Relaxed structures: TaNbTe8

Films of TaNbTe8 with (100) faces were cut to different thicknesses. Each has the bulk's composition, and bare surfaces. The in-plane lattice was held at the bulk's, and all atoms relaxed.

The (100) surface of TaNbTe8 (P422), 6.5 Å film, relaxed in PBEsol (GPAW):
10
Lattice="6.4763 0 0 0 6.7719 0 0 0 17.2131" pbc="T T F"
Te 5.78 3.387 6.456
Te 0.696 6.771 6.456
Te 2.09 3.388 7.53
Te 4.386 6.77 7.53
Nb 0 1.693 8.607
Ta 0 5.079 8.607
Te 4.386 3.388 9.683
Te 2.09 6.77 9.683
Te 0.696 3.387 10.757
Te 5.78 6.771 10.757

The (100) surface of TaNbTe8 (P422), 13.0 Å film, relaxed in PBEsol (GPAW):
20
Lattice="6.4763 0 0 0 6.7719 0 0 0 23.6893" pbc="T T F"
Te 0.649 0.001 6.492
Te 5.828 3.385 6.492
Te 2.086 3.387 7.604
Te 4.39 6.771 7.604
Nb 0 1.693 8.684
Ta 0 5.079 8.678
Te 4.33 3.389 9.599
Te 2.146 6.768 9.599
Te 0.986 3.389 10.776
Te 5.491 6.769 10.776
Te 5.491 3.389 12.914
Te 0.986 6.769 12.914
Te 2.146 3.389 14.091
Te 4.33 6.768 14.091
Nb 0 1.693 15.005
Ta 0 5.079 15.011
Te 4.39 3.387 16.085
Te 2.086 6.771 16.085
Te 5.828 0.001 17.197
Te 0.649 3.385 17.197

The (100) surface of TaNbTe8 (P422), 19.4 Å film, relaxed in PBEsol (GPAW):
30
Lattice="6.4763 0 0 0 6.7719 0 0 0 30.1654" pbc="T T F"
Te 0.644 0.001 6.5
Te 5.832 3.385 6.5
Te 2.09 3.387 7.609
Te 4.386 6.771 7.609
Nb 0 1.693 8.68
Ta 0 5.079 8.677
Te 4.339 3.389 9.607
Te 2.138 6.769 9.607
Te 1.014 3.387 10.764
Te 5.463 6.771 10.764
Te 5.557 3.387 12.955
Te 0.919 6.77 12.955
Te 4.372 0 14.153
Te 2.105 3.386 14.153
Nb 0 1.693 15.083
Ta 0 5.079 15.083
Te 2.105 0 16.012
Te 4.372 3.386 16.012
Te 0.919 3.387 17.211
Te 5.557 6.77 17.211
Te 5.463 3.387 19.401
Te 1.014 6.771 19.401
Te 2.138 3.389 20.558
Te 4.339 6.769 20.558
Nb 0 1.693 21.486
Ta 0 5.079 21.489
Te 4.386 3.387 22.556
Te 2.09 6.771 22.556
Te 5.832 0.001 23.666
Te 0.644 3.385 23.666
